Relaxed structures: Ta2W3Mo3

One point defect at a time was put into Ta2W3Mo3: Ta vacancy (next to 4 Mo, 4 Ta and 6 W); W-on-Ta antisite (next to 4 Mo, 4 Ta and 6 W); O interstitial. The perfect cell has 32 atoms. Its lattice was held, and the atoms relaxed.

Ta2W3Mo3 (Pmm2), relaxed in r2SCAN:
{"group": "Pmm2", "cell": {"a": 3.19, "b": 4.507, "c": 9.036}, "sites": [["Mo", "1b", 0, 0.5, 0.7546], ["Mo", "1c", 0.5, 0, 0.2484], ["Mo", "1c", 0.5, 0, 0.7508], ["Ta", "1b", 0, 0.5, 0.2455], ["Ta", "1d", 0.5, 0.5, 0.5059], ["W", "1a", 0, 0, 0.5015], ["W", "1a", 0, 0, 0.9991], ["W", "1d", 0.5, 0.5, 0.9941]]}

Ta2W3Mo3 (Pmm2), relaxed in PBEsol:
{"group": "Pmm2", "cell": {"a": 3.172, "b": 4.482, "c": 8.981}, "sites": [["Mo", "1b", 0, 0.5, 0.7543], ["Mo", "1c", 0.5, 0, 0.2484], ["Mo", "1c", 0.5, 0, 0.7509], ["Ta", "1b", 0, 0.5, 0.2459], ["Ta", "1d", 0.5, 0.5, 0.5057], ["W", "1a", 0, 0, 0.5016], ["W", "1a", 0, 0, 0.9989], ["W", "1d", 0.5, 0.5, 0.9943]]}

A neutral Ta vacancy (next to 4 Mo, 4 Ta and 6 W) in Ta2W3Mo3 (Pmm2), 32-atom cell, relaxed in r2SCAN:
{"group": "Fmm2", "cell": {"a": 9.013, "b": 12.762, "c": 18.071}, "sites": [["Mo", "4a", 0, 0, 0.372], ["Mo", "4a", 0, 0, 0.8731], ["Mo", "8c", 0, 0.2495, 0.3722], ["Mo", "16e", 0.2462, 0.123, 0.1254], ["Mo", "16e", 0.2492, 0.1253, 0.8746], ["Ta", "4a", 0, 0, 0.6274], ["Ta", "8c", 0, 0.1212, 0.0004], ["Ta", "8c", 0, 0.1262, 0.497], ["Ta", "8c", 0, 0.2497, 0.628], ["W", "8b", 0.25, 0.25, 0.0001], ["W", "8b", 0.25, 0.25, 0.2494], ["W", "8c", 0, 0.1233, 0.2516], ["W", "8c", 0, 0.1254, 0.7525], ["W", "8d", 0.2479, 0, 0.4994], ["W", "8d", 0.248, 0, 0.2498]]}

A neutral Ta vacancy (next to 4 Mo, 4 Ta and 6 W) in Ta2W3Mo3 (Pmm2), 32-atom cell, relaxed in PBEsol:
{"group": "Fmm2", "cell": {"a": 8.965, "b": 12.69, "c": 17.962}, "sites": [["Mo", "4a", 0, 0, 0.3721], ["Mo", "4a", 0, 0, 0.8733], ["Mo", "8c", 0, 0.2496, 0.3724], ["Mo", "16e", 0.2463, 0.1231, 0.1254], ["Mo", "16e", 0.2492, 0.1252, 0.8746], ["Ta", "4a", 0, 0, 0.6272], ["Ta", "8c", 0, 0.1214, 0.0004], ["Ta", "8c", 0, 0.1262, 0.4971], ["Ta", "8c", 0, 0.2497, 0.6278], ["W", "8b", 0.25, 0.25, 0.2496], ["W", "8b", 0.25, 0.25, 0.5], ["W", "8c", 0, 0.1233, 0.2514], ["W", "8c", 0, 0.1252, 0.7525], ["W", "8d", 0.248, 0, 0.4994], ["W", "8d", 0.2481, 0, 0.2498]]}

A neutral W-on-Ta antisite (next to 4 Mo, 4 Ta and 6 W) in Ta2W3Mo3 (Pmm2), 32-atom cell, relaxed in r2SCAN:
{"group": "Fmm2", "cell": {"a": 9.013, "b": 12.762, "c": 18.071}, "sites": [["Mo", "4a", 0, 0, 0.3724], ["Mo", "4a", 0, 0, 0.873], ["Mo", "8c", 0, 0.25, 0.3727], ["Mo", "16e", 0.2484, 0.1244, 0.1258], ["Mo", "16e", 0.25, 0.125, 0.3745], ["Ta", "4a", 0, 0, 0.6273], ["Ta", "8c", 0, 0.124, 0.9981], ["Ta", "8c", 0, 0.1252, 0.4973], ["Ta", "8c", 0, 0.25, 0.6273], ["W", "4a", 0, 0, 0.127], ["W", "8b", 0.25, 0.25, 0.2502], ["W", "8b", 0.25, 0.25, 0.4997], ["W", "8c", 0, 0.1241, 0.2519], ["W", "8c", 0, 0.1253, 0.7527], ["W", "8d", 0.2498, 0, 0.4991], ["W", "8d", 0.2499, 0, 0.2505]]}

A neutral W-on-Ta antisite (next to 4 Mo, 4 Ta and 6 W) in Ta2W3Mo3 (Pmm2), 32-atom cell, relaxed in PBEsol:
{"group": "Fmm2", "cell": {"a": 8.965, "b": 12.69, "c": 17.962}, "sites": [["Mo", "4a", 0, 0, 0.3726], ["Mo", "4a", 0, 0, 0.8731], ["Mo", "8c", 0, 0.25, 0.3729], ["Mo", "16e", 0.2485, 0.1245, 0.1258], ["Mo", "16e", 0.25, 0.125, 0.8745], ["Ta", "4a", 0, 0, 0.6271], ["Ta", "8c", 0, 0.1241, 0.9981], ["Ta", "8c", 0, 0.1252, 0.4974], ["Ta", "8c", 0, 0.25, 0.1271], ["W", "4a", 0, 0, 0.1269], ["W", "8b", 0.25, 0.25, 0.2504], ["W", "8b", 0.25, 0.25, 0.4996], ["W", "8c", 0, 0.1242, 0.2518], ["W", "8c", 0, 0.1252, 0.7526], ["W", "8d", 0.2499, 0, 0.2506], ["W", "8d", 0.2499, 0, 0.4991]]}

A neutral O interstitial in Ta2W3Mo3 (Pmm2), 32-atom cell, relaxed in r2SCAN:
33
Lattice="-6.3808 4.5066 0 6.3808 4.5066 0 0 -4.5066 -9.0357" pbc="T T T"
W 1.644 -2.253 -8.988
W -1.547 -2.241 -8.992
W -6.342 0 -9.025
W -3.14 0 -9.027
W 0.047 0 -9.027
W 3.249 0 -9.025
W -1.547 2.241 -8.992
W 1.644 2.253 -8.988
Mo 4.834 0 -6.874
Mo 0.048 -2.261 -6.826
Mo -4.692 0 -6.821
Mo -1.547 0 -6.772
Mo 1.599 0 -6.821
Mo 3.241 2.245 -6.825
Mo -3.14 2.262 -6.825
Mo 0.048 2.261 -6.826
W 2.913 0 -4.559
Ta 4.834 2.197 -4.565
Ta -4.737 2.253 -4.576
Ta -1.547 2.31 -4.565
Ta 1.643 2.254 -4.576
W 0.372 4.507 -4.559
W -3.086 0 -4.534
W -0.008 0 -4.535
O -1.548 4.507 -4.333
Mo -1.547 0 -2.258
Ta -3.151 2.251 -2.212
Ta 0.057 2.251 -2.212
Ta 3.23 2.255 -2.212
Mo -4.759 4.507 -2.236
Mo -1.547 4.507 -2.211
Mo 1.665 4.507 -2.236
Ta 0.057 6.762 -2.212

A neutral O interstitial in Ta2W3Mo3 (Pmm2), 32-atom cell, relaxed in PBEsol:
33
Lattice="-6.3449 4.4825 0 6.3449 4.4825 0 0 -4.4825 -8.981" pbc="T T T"
W -6.304 0 -8.976
W -3.125 0 -8.968
W 0.049 0 -8.968
W 3.228 0 -8.976
W -1.538 -2.231 -8.94
W 1.634 -2.241 -8.939
W -1.538 2.231 -8.94
W 1.634 2.241 -8.939
Mo 0.046 -2.253 -6.784
Mo -4.661 0 -6.788
Mo 1.585 0 -6.788
Mo 4.807 0 -6.839
Mo 3.223 2.229 -6.783
Mo -3.122 2.253 -6.784
Mo 0.046 2.253 -6.783
Mo -1.538 0 -6.73
W 2.909 0 -4.555
Ta -4.711 2.241 -4.552
Ta 1.634 2.241 -4.552
W 0.36 4.483 -4.555
W -3.069 0 -4.509
W -0.007 0 -4.509
Ta 4.807 2.18 -4.539
Ta -1.538 2.302 -4.539
O -1.538 4.483 -4.218
Mo -1.538 0 -2.248
Ta -3.135 2.239 -2.201
Ta 0.059 2.239 -2.201
Ta 3.21 2.244 -2.201
Mo -4.732 4.482 -2.225
Mo -1.538 4.482 -2.169
Mo 1.655 4.482 -2.225
Ta 0.059 6.726 -2.201
